Hf3Ti3Si4 (Amm2)

Hf3Ti3Si4 was modelled from Hf3Si2 (P4/mbm) by replacing 50% of the Hf by Ti in an ordered pattern.

Structure relaxed by r2SCAN in the program VASP. Also run on that structure: the hybrid HSE06 (VASP) and the hybrid HSEsol (VASP). Relaxed separately: the machine-learned potential PET-MAD-S 1.6.

Computing times, on virtual CPUs of a shared Intel Xeon server
Method | k-points | One run
r2SCAN (VASP) | 5×5×9 | 2.8 min on 2 CPUs
MS2 (VASP) | 5×5×9 | 7.1 min on 1 CPU
HSE06 (VASP) | 6×6×10 | 48 min on 16 CPUs
HSEsol (VASP) | 6×6×10 | 44 min on 16 CPUs
PET-MAD-S 1.6 | n/a | under 1 s on 1 CPU
One run is the wall time to compute the 10-atom cell from scratch, at fixed geometry with those k-points, plus any analysis of its bands, orbitals and charges, which differs between methods. HSE06 (VASP) takes its exact exchange from every second k-point along each axis. HSEsol (VASP) takes its exact exchange from every second k-point along each axis.

HSE06 tends to make a metal's bands too wide and its moments too large, so a GGA is often nearer to measurement. HSEsol tends to make a metal's bands too wide and its moments too large, so a GGA is often nearer to measurement. HSEsol is HSE06's screened hybrid on PBEsol in place of PBE. The density of states is a broadened average over interpolated bands, and can be 20% or more from the value at the Fermi level itself.

Property | Method and value
Formation energy (eV/atom) | r2SCAN gives −0.787, PET-MAD-S 1.6 gives −0.799
Volume per atom (Å³) | r2SCAN gives 16.52, PET-MAD-S 1.6 gives 16.60
Bulk modulus (GPa) | PET-MAD-S 1.6 gives 125
Density of states within 0.4 eV of E_F (states/eV per atom) | r2SCAN gives 0.66, HSE06 gives 0.53, HSEsol gives 0.53

It has no band gap in r2SCAN, and the states at the Fermi level are mainly Ti d and Hf d. It has none in HSE06 or HSEsol either.

At 0 K, PET-MAD-S 1.6 finds no imaginary vibration in a supercell of 20 atoms. Its r2SCAN energy of mixing from Hf3Si2 and Ti3Si2 in the P4/mbm structure is +36 meV/atom.

The crystal is orthorhombic (Amm2). Its primitive cell in extended XYZ format, in Å:
10
Lattice="6.9125 -0.0183 0 -0.0183 6.9125 0 0 0 3.4579" pbc="T T T"
Si 2.599 6.006 0
Si 4.354 0.83 0
Si 0.808 2.639 0
Si 6.034 4.307 0
Hf 6.891 6.885 0
Hf 3.457 3.45 0
Hf 2.256 1.191 1.729
Ti 1.169 4.644 1.729
Ti 5.716 2.26 1.729
Ti 4.634 5.707 1.729